Computed properties of AgGaSeTe (Cm)

AgGaSeTe was built from InGaSeTe (Cm; itself made from InSe by substitution) by replacing In by Ag.

We optimised the atoms and lattice with plane-wave rev-vdW-DF2 in VASP, keeping the symmetry.

Computing times, on virtual CPUs of a shared Intel Xeon server
Method | k-points | One run
rev-vdW-DF2 (VASP) | 9×9×8 | 2.8 min on 2 CPUs
HSE06 (VASP) | 5×5×4 | 7 min on 16 CPUs
One run is the wall time to compute the 4-atom cell from scratch, at fixed geometry with those k-points, plus any analysis of its bands, orbitals and charges, which differs between methods.

The cell's proportions changed by 26% as it relaxed. The Fermi velocity is from interpolated bands, which at times puts it 10 to 20% too low. The density of states is a broadened average over interpolated bands, and can be 20% or more from the value at the Fermi level itself.

The crystal is monoclinic (Cm). Its primitive cell in fractional coordinates:
a, b, c = 6.281, 6.281, 4.114 Å; α, β, γ = 107.38°, 107.38°, 36.78°
Ga 0.1151 0.1151 0.0512
Se 0.6436 0.6436 0.6709
Ag 0.8798 0.8798 0.8983
Te 0.3615 0.3615 0.3796

Property | rev-vdW-DF2
Formation energy (eV/atom) | −0.114
Volume per atom (Å³) | 23.06
Density of states at E_F (states/eV per atom) | 0.44
Mean Fermi velocity (10⁵ m/s) | 6.3

It has no band gap in rev-vdW-DF2, and the states at the Fermi level are mainly Te p and Se p.